Relaxed structures: HfZrSe4

In a sheet of HfZrSe4, every Zr atom was replaced by Ti, Sn or Pt. Each began in the structure of HfZrSe4, and the atoms and the in-plane lattice relaxed within its symmetry.

A sheet of HfPtSe4, unstable to distortion according to a learned potential, relaxed in PBEsol (VASP):
6
Lattice="6.0908 0 0 0 3.705 0 0 0 16.1258" pbc="T T F"
Se 1.996 0 6.477
Se 5.242 1.852 6.574
Pt 0 0 8.063
Hf 3.045 1.852 8.063
Se 4.095 0 9.649
Se 0.849 1.852 9.552

A sheet of HfTiSe4, held on the lattice of HfZrSe4, relaxed in PBEsol (VASP):
6
Lattice="6.4446 0 0 0 3.7291 0 0 0 16.1891" pbc="T T F"
Se 2.087 0 6.574
Se 5.433 1.865 6.615
Ti 0 0 8.095
Hf 3.222 1.865 8.095
Se 4.358 0 9.615
Se 1.011 1.865 9.574
